Relaxed structures: MnCoNi2

The amount of Fe in MnCoNi2 was varied, by putting it in place of one Co atom in cells of 32 and 16 atoms. In each cell the atoms and the lattice relaxed.

Fe substituting for Co in MnCoNi2 (P4/mmm), 12.5% Fe, spin-polarized, relaxed in PBEsol:
{"group": "I4/mmm", "cell": {"a": 9.784, "c": 7.097}, "sites": [["Co", "2b", 0, 0, 0.5], ["Co", "4c", 0, 0.5, 0], ["Co", "8h", 0.2492, 0.2492, 0], ["Fe", "2a", 0, 0, 0], ["Mn", "8i", 0, 0.2528, 0], ["Mn", "8j", 0, 0.2499, 0.5], ["Ni", "16k", 0.125, 0.375, 0.25], ["Ni", "16m", 0.1254, 0.1254, 0.2493]]}

Fe substituting for Co in MnCoNi2 (P4/mmm), 25% Fe, spin-polarized, relaxed in PBEsol (doubtful):
{"group": "I4/mmm", "cell": {"a": 6.935, "c": 7.088}, "sites": [["Co", "2b", 0, 0, 0.5], ["Co", "4c", 0, 0.5, 0], ["Fe", "2a", 0, 0, 0], ["Mn", "8h", 0.2474, 0.2474, 0.5], ["Ni", "16n", 0, 0.2507, 0.2488]]}
